Relaxed structures: MnGeS2

Biaxial strain was applied to MnGeS2 in the (001) plane. Positive strain is tensile. Indices refer to the conventional cell of the ordered crystal (C2/m). The atoms and the rest of the lattice relaxed, so that the only stress is the imposed one.

MnGeS2 (C2/m), -0.5% biaxial strain in the (001) plane, spin-polarized, relaxed in PBE (VASP):
{"group": "C2/m", "cell": {"a": 6.442, "b": 3.717, "c": 6.556, "beta": 109.37}, "sites": [["Ge", "2a", 0, 0, 0], ["Mn", "2d", 0, 0.5, 0.5], ["S", "4i", 0.2433, 0, 0.7326]]}

MnGeS2 (C2/m), -1% biaxial strain in the (001) plane, spin-polarized, relaxed in PBE (VASP):
{"group": "C2/m", "cell": {"a": 6.409, "b": 3.698, "c": 6.577, "beta": 109.2}, "sites": [["Ge", "2a", 0, 0, 0], ["Mn", "2d", 0, 0.5, 0.5], ["S", "4i", 0.2434, 0, 0.7326]]}

MnGeS2 (C2/m), -1.5% biaxial strain in the (001) plane, spin-polarized, relaxed in PBE (VASP):
{"group": "C2/m", "cell": {"a": 6.377, "b": 3.679, "c": 6.598, "beta": 109.02}, "sites": [["Ge", "2a", 0, 0, 0], ["Mn", "2d", 0, 0.5, 0.5], ["S", "4i", 0.2435, 0, 0.7325]]}

MnGeS2 (C2/m), -1.5% biaxial strain in the (001) plane, other dimensions held, spin-polarized, relaxed in PBE (VASP):
{"group": "C2/m", "cell": {"a": 6.377, "b": 3.679, "c": 6.524, "beta": 109.27}, "sites": [["Ge", "2a", 0, 0, 0], ["Mn", "2d", 0, 0.5, 0.5], ["S", "4i", 0.2434, 0, 0.7327]]}
